Relaxed structures: Li2PbGeS3Se

Films of Li2PbGeS3Se with (010) faces were cut to different thicknesses. Each has the bulk's composition, and bare surfaces. Indices refer to the conventional cell of the ordered crystal (Cm). On the tetragonal axes of the simpler crystal in which S and Se aren't told apart, (010) is of the type {110}. The in-plane lattice was held at the bulk's, and all atoms relaxed.

Li2PbGeS3Se (Cm), relaxed in PBEsol (Quantum ESPRESSO):
{"group": "Cm", "cell": {"a": 7.775, "b": 9.182, "c": 6.059, "beta": 129.14}, "sites": [["Ge", "2a", 0.0263, 0, 0.5165], ["Li", "4b", 0.4944, 0.259, 0.9998], ["Pb", "2a", 0.0008, 0.5, 0.4811], ["S", "2a", 0.0579, 0, 0.9077], ["S", "4b", 0.1847, 0.1984, 0.5054], ["Se", "2a", 0.1511, 0.5, 0.1027]]}

The (010) surface of Li2PbGeS3Se (Cm), 9.2 Å film, relaxed in PBEsol (Quantum ESPRESSO):
16
Lattice="6.1392 0.0249 0 -1.1611 5.9467 0 0 0 22.0449" pbc="T T F"
S 0.767 4.75 6.964
Li 2.829 3.656 7.141
Se 4.021 5.62 8.395
Ge 1.69 5.796 8.678
S 2.318 2.007 8.817
Pb -0.383 2.902 8.822
S 0.964 4.788 10.558
Li 4.895 5.806 10.913
Li 2.406 2.82 11.132
S 4.614 1.827 11.487
S 4.807 4.993 13.228
Pb 2.106 5.888 13.223
Ge 5.34 2.835 13.367
Se 1.532 2.634 13.65
Li 0.34 0.671 14.904
S 4.417 1.789 15.081

The (010) surface of Li2PbGeS3Se (Cm), 13.8 Å film, relaxed in PBEsol (Quantum ESPRESSO):
24
Lattice="6.1392 0.0249 0 -1.1611 5.9467 0 0 0 26.6501" pbc="T T F"
S 0.761 4.792 6.984
Li 2.854 3.756 7.092
Se 4.021 5.64 8.452
S 2.352 2.074 8.732
Ge 1.685 5.852 8.683
Pb -0.367 2.902 8.862
S 0.949 4.86 10.568
Li 2.551 2.961 10.958
Li 4.851 5.799 10.999
S 4.643 1.817 11.499
Se 1.634 2.627 13.325
Ge 5.417 2.819 13.325
S 4.783 4.953 13.325
Pb 1.816 5.794 13.325
S 4.643 1.817 15.151
Li 2.551 2.961 15.692
Li 4.851 5.799 15.651
S 0.949 4.86 16.082
Pb -0.367 2.902 17.788
S 2.352 2.074 17.918
Ge 1.685 5.852 17.967
Se 4.021 5.64 18.198
Li 2.854 3.756 19.558
S 0.761 4.792 19.666

The (010) surface of Li2PbGeS3Se (Cm), 18.4 Å film, relaxed in PBEsol (Quantum ESPRESSO):
32
Lattice="6.1392 0.0249 0 -1.1611 5.9467 0 0 0 31.2552" pbc="T T F"
S 0.773 4.817 6.989
Li 2.863 3.773 7.1
Se 4.036 5.673 8.436
S 2.357 2.095 8.741
Ge 1.702 5.876 8.687
Pb -0.361 2.943 8.867
S 0.969 4.883 10.572
Li 2.541 2.966 10.975
Li 4.877 5.849 10.967
S 4.635 1.84 11.508
Se 1.615 2.634 13.348
Ge 5.402 2.859 13.324
S 4.781 4.996 13.275
Pb 1.866 5.779 13.358
S 4.615 1.86 15.151
Li 4.969 5.91 15.51
Li 2.48 2.924 15.746
S 0.965 4.821 16.105
Pb 5.516 2.818 17.897
Se 4.104 5.62 17.908
Ge 1.751 5.82 17.931
S 2.292 2.01 17.981
S 0.985 4.801 19.747
Li 2.388 2.863 20.288
Li -1.109 5.927 20.28
S 4.619 1.923 20.683
Pb 2.128 5.929 22.388
S 4.846 5.081 22.514
Ge 5.352 2.916 22.569
Se 1.547 2.688 22.819
Li 0.374 0.787 24.156
S 4.424 1.856 24.266
